Relaxed structures: Ge6SiC

In Ge6SiC, one Ge atom in 24 (site 5 of 6) was replaced by P, Sn or Bi. All runs used one cell of 32 atoms, in which the atoms and the lattice relaxed.

P substituting for Ge (site 5 of 6) in Ge6SiC (P3m1), 1 in 24, relaxed in PBE:
{"group": "P3m1", "cell": {"a": 7.709, "c": 12.651}, "sites": [["C", "1c", "2/3", "1/3", 0.4086], ["C", "3d", 0.1765, 0.353, 0.4087], ["Ge", "1a", 0, 0, 0.3689], ["Ge", "1b", "1/3", "2/3", 0.6475], ["Ge", "1b", "1/3", "2/3", 0.8443], ["Ge", "1c", "2/3", "1/3", 0.5659], ["Ge", "1c", "2/3", "1/3", 0.9101], ["Ge", "3d", 0.0109, 0.5055, 0.3664], ["Ge", "3d", 0.1638, 0.3275, 0.9103], ["Ge", "3d", 0.1686, 0.3373, 0.5671], ["Ge", "3d", 0.3334, 0.1667, 0.6393], ["Ge", "3d", 0.3347, 0.1673, 0.8347], ["Ge", "3d", 0.5007, 0.0014, 0.1691], ["P", "1a", 0, 0, 0.1659], ["Si", "1c", "2/3", "1/3", 0.1006], ["Si", "3d", 0.1639, 0.3278, 0.1005]]}

Sn substituting for Ge (site 5 of 6) in Ge6SiC (P3m1), 1 in 24, relaxed in PBE:
{"group": "P3m1", "cell": {"a": 7.764, "c": 12.78}, "sites": [["C", "1c", "2/3", "1/3", 0.4105], ["C", "3d", 0.1662, 0.3324, 0.4129], ["Ge", "1a", 0, 0, 0.372], ["Ge", "1b", "1/3", "2/3", 0.6411], ["Ge", "1b", "1/3", "2/3", 0.8324], ["Ge", "1c", "2/3", "1/3", 0.5674], ["Ge", "1c", "2/3", "1/3", 0.9114], ["Ge", "3d", 0.0003, 0.5001, 0.3661], ["Ge", "3d", 0.0003, 0.5002, 0.1673], ["Ge", "3d", 0.1668, 0.3336, 0.5691], ["Ge", "3d", 0.1683, 0.3367, 0.9079], ["Ge", "3d", 0.334, 0.167, 0.643], ["Ge", "3d", 0.3341, 0.1671, 0.8373], ["Si", "1c", "2/3", "1/3", 0.1009], ["Si", "3d", 0.1742, 0.3485, 0.0958], ["Sn", "1a", 0, 0, 0.1664]]}

Bi substituting for Ge (site 5 of 6) in Ge6SiC (P3m1), 1 in 24, relaxed in PBE:
{"group": "P3m1", "cell": {"a": 7.813, "c": 12.761}, "sites": [["Bi", "1a", 0, 0, 0.1761], ["C", "1c", "2/3", "1/3", 0.4074], ["C", "3d", 0.1822, 0.3644, 0.4124], ["Ge", "1a", 0, 0, 0.3939], ["Ge", "1b", "1/3", "2/3", 0.648], ["Ge", "1b", "1/3", "2/3", 0.8385], ["Ge", "1c", "2/3", "1/3", 0.5633], ["Ge", "1c", "2/3", "1/3", 0.9108], ["Ge", "3d", 0.0014, 0.5007, 0.1683], ["Ge", "3d", 0.0208, 0.5104, 0.3672], ["Ge", "3d", 0.1658, 0.3316, 0.9052], ["Ge", "3d", 0.1705, 0.3409, 0.5685], ["Ge", "3d", 0.3344, 0.1672, 0.6382], ["Ge", "3d", 0.336, 0.168, 0.8341], ["Si", "1c", "2/3", "1/3", 0.1022], ["Si", "3d", 0.1771, 0.3541, 0.0927]]}
